LiCa2Y3S6 (C2/m)

LiCa2Y3S6 was built from CaYS2 (R-3m) by replacing 33.3% of the Ca by Li in an ordered pattern.

Method
The DFT code relaxed the cell in r2SCAN, with the DFT code's soft PAW datasets, plane waves to 500 eV, Gaussian smearing of 0.1 eV. A copy was also relaxed with PBEsol and the machine-learned potential PET-OMat-S.

Computing times, on virtual CPUs of a shared AMD EPYC server
Method | k-points | One run
r2SCAN | 6×6×5 | 83 s on 1 CPU
PBEsol | 6×6×5 | 43 s on 1 CPU
r2SCAN+SOC | 6×6×5 | 76 s on 4 CPUs
HSE06 | 6×6×5 | 63 s on 6 CPUs
PET-OMat-S | n/a | under 1 s on 1 CPU
One run is the wall time to compute the 12-atom cell from scratch, at fixed geometry with those k-points, plus any analysis of its bands, orbitals and charges, which differs between methods.

The formation energy's elemental references include the S8 molecule. The density of states is a broadened average over interpolated bands, and can be 20% or more from the value at the Fermi level itself.

Structure
The crystal is monoclinic (C2/m). Its primitive cell in POSCAR format:
LiCa2Y3S6
1.0
-5.8684 -3.3882 0.0003
-0.001 -6.7746 0.0001
1.9559 1.1292 6.4785
S Li Ca Y
6 1 2 3
Direct
0.2446 0 0.7474
0.5865 0.329 0.7466
0.9156 0.671 0.7466
0.0844 0.329 0.2534
0.4135 0.671 0.2534
0.7554 0 0.2526
0 0 0
0.3334 0.3331 0
0.6666 0.6669 0
0.1664 0.6672 0.5
0.5 0 0.5
0.8336 0.3328 0.5

Properties
Property | r2SCAN | PBEsol | PET-OMat-S
Formation energy (eV/atom) | −2.307 | −2.100 | −2.019
Volume per atom (Å³) | 21.46 | 20.68 | 21.54
Bulk modulus (GPa) | 70 | 72 | 65
Density of states within 0.4 eV of E_F (states/eV per atom) | 0.30 | 0.29 | n/a
Shear modulus (GPa) | 47 | 46 | 42
Debye temperature from elasticity (K) | 432 | 429 | 411

It has no band gap in r2SCAN, and the states at the Fermi level are mainly Y d. It has none in HSE06 either.

Stability
At 0 K, PBEsol finds no imaginary vibration at the zone centre. Its r2SCAN energy of mixing from CaYS2 and LiYS2 in the R-3m structure is −6 meV/atom.